Relaxed structures: HfTiNbN3

In HfTiNbN3, every Ti atom was replaced by V, Zr or W. Each began in the structure of HfTiNbN3, and the atoms and the lattice relaxed within its symmetry.

HfVNbN3 (Imm2), held on the lattice of HfTiNbN3, relaxed in PBEsol (VASP):
{"group": "Imm2", "cell": {"a": 3.081, "b": 4.36, "c": 9.33}, "sites": [["Hf", "2a", 0, 0, 0.9994], ["N", "2b", 0, 0.5, 0.0036], ["N", "2b", 0, 0.5, 0.3307], ["N", "2b", 0, 0.5, 0.6596], ["Nb", "2a", 0, 0, 0.3232], ["V", "2a", 0, 0, 0.6835]]}
